Crystal record: MnGe4 (Im-3m)

This crystal was modelled from MnGa4 (Im-3m) by replacing Ga by Ge.

Method
r2SCAN: meta-GGA DFT (our DFT code), gave the structure
HSE06: hybrid DFT (our DFT code), relaxed for itself
PBEsol: plane-wave DFT (our DFT code), relaxed for itself

Computing times, on virtual CPUs of a shared AMD EPYC server
Method | k-points | One run
r2SCAN (our DFT code) | 6×6×6 | 69 s on 1 CPU
r2SCAN (VASP) | 6×6×6 | not given
PBEsol (our DFT code) | 6×6×6 | 39 s on 1 CPU
TPSS (VASP) | 6×6×6 | not given
MVS (VASP) | 6×6×6 | not given
HSE06 (our DFT code) | 6×6×6 | 47 s on 16 CPUs
PBEsol+DMFT (w2dynamics) | 14×14×14 | not given
One run is the wall time to compute the 10-atom cell from scratch, at fixed geometry with those k-points, plus any analysis of its bands, orbitals and charges, which differs between methods. DMFT's k-points and times are for primitive cells, which can have fewer atoms, and one run covers its bands and all the iterations of its loop.

r2SCAN tends to overstate a metal's moments. The formation energy's elemental references include antiferromagnetic fcc Mn. HSE06 tends to make a metal's bands too wide and its moments too large, so a GGA is often nearer to measurement. Bulk MnGe4 was computed with parallel spins. At its relaxed geometry under PBEsol, the lower of two antiparallel starts ends about 100 meV per magnetic atom higher, and no other order was tried. That test may not hold for r2SCAN, which finds much larger moments.

Structure
The crystal is cubic (Im-3m). Its 10-atom cell in fractional coordinates:
a, b, c = 5.722, 5.722, 5.722 Å; α, β, γ = 90°, 90°, 90°
Mn 0 0 0
Mn 0.5 0.5 0.5
Ge 0.75 0.75 0.25
Ge 0.75 0.75 0.75
Ge 0.75 0.25 0.25
Ge 0.25 0.75 0.25
Ge 0.25 0.25 0.75
Ge 0.25 0.25 0.25
Ge 0.25 0.75 0.75
Ge 0.75 0.25 0.75

Properties
Formation energy (eV/atom): r2SCAN gives 0.233, HSE06 gives 0.306, PBEsol gives 0.143
Spin moment per atom (μB): r2SCAN gives 0.70, HSE06 gives 0.77, PBEsol gives 0.53
Volume per atom (Å³): r2SCAN gives 18.73, HSE06 gives 19.32, PBEsol gives 17.74
Bulk modulus (GPa): HSE06 gives 67, PBEsol gives 75

It has no band gap in r2SCAN, and the states at the Fermi level are mainly Ge p and Mn d. It has none in HSE06 either. The machine-learned potential PET-OMat-S disagrees on the bulk modulus, giving 46 GPa. Dynamical mean-field theory (PBEsol+DMFT in w2dynamics; U = 6 eV and J = 0.76 eV on Mn d) describes the paramagnet at 600 K. Such results depend on U and J. The paramagnet is a bad metal, in which d electrons of Mn scatter too strongly to form quasiparticles, so it has no mass enhancement. It has unscreened d moments of up to 2.2 μB.

Stability
At 0 K, r2SCAN finds it unstable, with imaginary vibration at the zone centre (down to 59i cm⁻¹). In r2SCAN it is unstable against its elements.